Sr2GeF8 (C2/m)

Sr2GeF8 was derived from Sr2SiF8 (C2/m) by replacing Si by Ge.

How was it computed?
r2SCAN: meta-GGA DFT (VASP), gave the structure
G0W0@PBEsol: many-body GW (VASP), at the r2SCAN geometry
PBEsol: plane-wave DFT (GPAW), relaxed for itself

Computing times, on virtual CPUs of a shared AMD EPYC server
Method | k-points | One run
r2SCAN (VASP) | 5×5×6 | not given
r2SCAN (GPAW) | 5×5×6 | 5.3 min on 8 CPUs
PBEsol (GPAW) | 5×5×6 | 5.6 min on 2 CPUs
GLLB-SC (GPAW) | 5×5×6 | 6.5 min on 2 CPUs
M08-HX (VASP) | 3×3×3 | not given
HSE06 (VASP) | 3×3×3 | not given
G0W0@PBEsol (VASP) | 3×3×3 | not given
evGW0@r2SCAN (VASP) | 2×2×3 | not given
G0W0+BSE (VASP) | 3×3×4 | not given
One run is the wall time to compute the 11-atom cell from scratch, at fixed geometry with those k-points, plus any analysis of its bands, orbitals and charges, which differs between methods. The time of a method with +BSE in its name includes its semilocal bands and screening, but not the run whose gap it borrows.

The G0W0@PBEsol gap is rough, as its basis and k-mesh aren't fully converged.

Where are the atoms?
The crystal is monoclinic (C2/m). Its primitive cell in fractional coordinates:
a, b, c = 6.187, 6.187, 4.681 Å; α, β, γ = 105.5°, 105.5°, 74.29°
F 0.111 0.111 0.7711
F 0.889 0.889 0.2289
F 0.4066 0.4066 0.1929
F 0.5934 0.5934 0.8071
F 0.9477 0.2877 0.2422
F 0.0523 0.7123 0.7578
F 0.7123 0.0523 0.7578
F 0.2877 0.9477 0.2422
Ge 0 0 0
Sr 0.3358 0.3358 0.6436
Sr 0.6642 0.6642 0.3564

Sr has 8 F at 2.40 to 2.66 Å; Ge has 6 F at 1.77 to 1.83 Å.

What does the calculation predict?
Property | Method and value
Band gap (eV) | r2SCAN gives 6.13, G0W0@PBEsol gives 9.47, PBEsol gives 5.18
Formation energy (eV/atom) | r2SCAN gives −3.567, PBEsol gives −3.298
Volume per atom (Å³) | r2SCAN gives 14.77, PBEsol gives 14.76
Harmonic-mean electron mass (m_e) | r2SCAN gives 0.688, PBEsol gives 0.712

In r2SCAN the gap is direct; the valence edge is mainly F p; the conduction edge is mainly Ge s and F p. The self-consistent evGW0@r2SCAN in the program VASP gives a band gap of 10.37 eV. Excitons were added by the Bethe-Salpeter equation (G0W0+BSE, in VASP), on PBEsol bands moved rigidly to the gap of G0W0@PBEsol. In tests, such excitons' binding energies lay up to 35% above those of published calculations. The ions are held still. In a polar crystal their screening weakens the real binding, at times severalfold if it is well under 1 eV. The equation's k-mesh and limited bands can put its refractive index 5% off, or 10% near the absorption edge. Too narrow a borrowed gap puts the excitons too low by as much, and an index too high. In G0W0+BSE, the lowest direct exciton's binding energy is 2.02 eV, the lowest bright exciton's energy is 7.85 eV and the mean refractive index at 589 nm is 1.47. The binding energy counts from the smallest direct gap, and that exciton is dark or weak.

What is known of its stability?
At 0 K, the machine-learned potential PET-MAD-S 1.6 finds it unstable against strain.